Relaxed structures: ZrTiSi2

In ZrTiSi2, every Ti atom was replaced by Ni, Mo or Ta. Each began in the structure of ZrTiSi2, and the atoms and the lattice relaxed within its symmetry.

ZrTiSi2 (Pmc21), relaxed in TM (VASP):
{"group": "Pmc2_1", "cell": {"a": 3.704, "b": 5.148, "c": 6.752}, "sites": [["Si", "2a", 0, 0.3956, 0.632], ["Si", "2b", 0.5, 0.1171, 0.7165], ["Ti", "2b", 0.5, 0.3747, 0.352], ["Zr", "2a", 0, 0.1218, 0.9994]]}

ZrTiSi2 (Pmc21), relaxed in HSE06 (our DFT code):
{"group": "Pmc2_1", "cell": {"a": 3.704, "b": 5.157, "c": 6.755}, "sites": [["Si", "2a", 0, 0.3958, 0.6307], ["Si", "2b", 0.5, 0.1152, 0.7178], ["Ti", "2b", 0.5, 0.3746, 0.3506], ["Zr", "2a", 0, 0.1232, 0.0007]]}

ZrNiSi2 (P4mm), relaxed in r2SCAN (our DFT code):
{"group": "P4mm", "cell": {"a": 3.796, "c": 4.18}, "sites": [["Ni", "1b", 0.5, 0.5, 0.71], ["Si", "2c", 0, 0.5, 0.3931], ["Zr", "1a", 0, 0, 0.9034]]}

ZrNiSi2 (started in P4mm), relaxed in LDA (VASP):
{"group": "Pmm2", "cell": {"a": 3.791, "b": 3.792, "c": 3.997}, "sites": [["Ni", "1d", 0.5, 0.5, 0.2702], ["Si", "1b", 0, 0.5, 0.6131], ["Si", "1c", 0.5, 0, 0.613], ["Zr", "1a", 0, 0, 0.1039]]}

ZrNiSi2 (P4mm), relaxed in r2SCAN+rVV10 (our DFT code):
{"group": "P4mm", "cell": {"a": 3.793, "c": 4.144}, "sites": [["Ni", "1b", 0.5, 0.5, 0.7147], ["Si", "2c", 0, 0.5, 0.3917], ["Zr", "1a", 0, 0, 0.9016]]}

ZrNiSi2 (started in P4mm), relaxed in HSE06 (our DFT code):
{"group": "Pmm2", "cell": {"a": 3.806, "b": 3.812, "c": 4.128}, "sites": [["Ni", "1d", 0.5, 0.5, 0.2893], ["Si", "1b", 0, 0.5, 0.6062], ["Si", "1c", 0.5, 0, 0.6063], ["Zr", "1a", 0, 0, 0.0983]]}

ZrMoSi2 (Pmc21), relaxed in PBEsol (our DFT code):
{"group": "Pmc2_1", "cell": {"a": 3.848, "b": 5.017, "c": 6.434}, "sites": [["Mo", "2b", 0.5, 0.3728, 0.3521], ["Si", "2a", 0, 0.3962, 0.6305], ["Si", "2b", 0.5, 0.1232, 0.7177], ["Zr", "2a", 0, 0.1167, 0.9996]]}

ZrMoSi2 (Pmc21), relaxed in LDA (VASP):
{"group": "Pmc2_1", "cell": {"a": 3.701, "b": 5.027, "c": 6.586}, "sites": [["Mo", "2b", 0.5, 0.3611, 0.3527], ["Si", "2a", 0, 0.3966, 0.6322], ["Si", "2b", 0.5, 0.1217, 0.7173], ["Zr", "2a", 0, 0.1202, 0.9977]]}

ZrMoSi2 (Pmc21), relaxed in r2SCAN+rVV10 (our DFT code):
{"group": "Pmc2_1", "cell": {"a": 3.711, "b": 5.068, "c": 6.677}, "sites": [["Mo", "2b", 0.5, 0.3575, 0.3534], ["Si", "2a", 0, 0.3949, 0.6328], ["Si", "2b", 0.5, 0.1239, 0.7165], ["Zr", "2a", 0, 0.1219, 0.9972]]}

ZrMoSi2 (Pmc21), relaxed in HSE06 (our DFT code):
{"group": "Pmc2_1", "cell": {"a": 3.705, "b": 5.065, "c": 6.654}, "sites": [["Mo", "2b", 0.5, 0.3544, 0.3533], ["Si", "2a", 0, 0.3938, 0.6321], ["Si", "2b", 0.5, 0.1243, 0.7168], ["Zr", "2a", 0, 0.1226, 0.9977]]}

ZrTaSi2 (Pmc21), relaxed in r2SCAN (our DFT code):
{"group": "Pmc2_1", "cell": {"a": 3.772, "b": 5.138, "c": 6.713}, "sites": [["Si", "2a", 0, 0.3896, 0.6311], ["Si", "2b", 0.5, 0.1185, 0.718], ["Ta", "2b", 0.5, 0.3728, 0.351], ["Zr", "2a", 0, 0.123, 0.9998]]}

ZrTaSi2 (Pmc21), relaxed in LDA (VASP):
{"group": "Pmc2_1", "cell": {"a": 3.729, "b": 5.101, "c": 6.65}, "sites": [["Si", "2a", 0, 0.3912, 0.6306], ["Si", "2b", 0.5, 0.1159, 0.7187], ["Ta", "2b", 0.5, 0.3729, 0.3507], ["Zr", "2a", 0, 0.1228, 0.9999]]}

ZrTaSi2 (Pmc21), relaxed in TM (VASP):
{"group": "Pmc2_1", "cell": {"a": 3.757, "b": 5.125, "c": 6.682}, "sites": [["Si", "2a", 0, 0.3894, 0.6315], ["Si", "2b", 0.5, 0.1182, 0.7176], ["Ta", "2b", 0.5, 0.3729, 0.3508], ["Zr", "2a", 0, 0.1232, 0]]}

ZrTaSi2 (Pmc21), relaxed in r2SCAN+rVV10 (our DFT code):
{"group": "Pmc2_1", "cell": {"a": 3.764, "b": 5.13, "c": 6.698}, "sites": [["Si", "2a", 0, 0.3897, 0.6311], ["Si", "2b", 0.5, 0.1183, 0.718], ["Ta", "2b", 0.5, 0.3729, 0.3509], ["Zr", "2a", 0, 0.123, 0]]}

ZrTaSi2 (Pmc21), relaxed in HSE06 (our DFT code):
{"group": "Pmc2_1", "cell": {"a": 3.769, "b": 5.123, "c": 6.701}, "sites": [["Si", "2a", 0, 0.3902, 0.631], ["Si", "2b", 0.5, 0.1175, 0.7184], ["Ta", "2b", 0.5, 0.3724, 0.3506], ["Zr", "2a", 0, 0.122, 0.9999]]}

ZrNiSi2 (Pmma), held on the lattice of ZrTiSi2, relaxed in r2SCAN (our DFT code):
{"group": "Pmma", "cell": {"a": 6.793, "b": 3.717, "c": 5.168}, "sites": [["Ni", "2d", 0, 0.5, 0.5], ["Si", "2e", 0.25, 0, 0.5463], ["Si", "2f", 0.25, 0.5, 0.209], ["Zr", "2a", 0, 0, 0]]}

ZrNiSi2 (Pmma), held on the lattice of ZrTiSi2, relaxed in LDA (VASP):
{"group": "Pmma", "cell": {"a": 6.699, "b": 3.679, "c": 5.109}, "sites": [["Ni", "2d", 0, 0.5, 0.5], ["Si", "2e", 0.25, 0, 0.547], ["Si", "2f", 0.25, 0.5, 0.203], ["Zr", "2a", 0, 0, 0]]}

ZrNiSi2 (Pmma), held on the lattice of ZrTiSi2, relaxed in r2SCAN+rVV10 (our DFT code):
{"group": "Pmma", "cell": {"a": 6.776, "b": 3.712, "c": 5.16}, "sites": [["Ni", "2d", 0, 0.5, 0.5], ["Si", "2e", 0.25, 0, 0.5463], ["Si", "2f", 0.25, 0.5, 0.2082], ["Zr", "2a", 0, 0, 0]]}

ZrNiSi2 (Pmma), held on the lattice of ZrTiSi2, relaxed in HSE06 (our DFT code):
{"group": "Pmma", "cell": {"a": 6.755, "b": 3.704, "c": 5.157}, "sites": [["Ni", "2d", 0, 0.5, 0.5], ["Si", "2e", 0.25, 0, 0.5457], ["Si", "2f", 0.25, 0.5, 0.2066], ["Zr", "2a", 0, 0, 0]]}
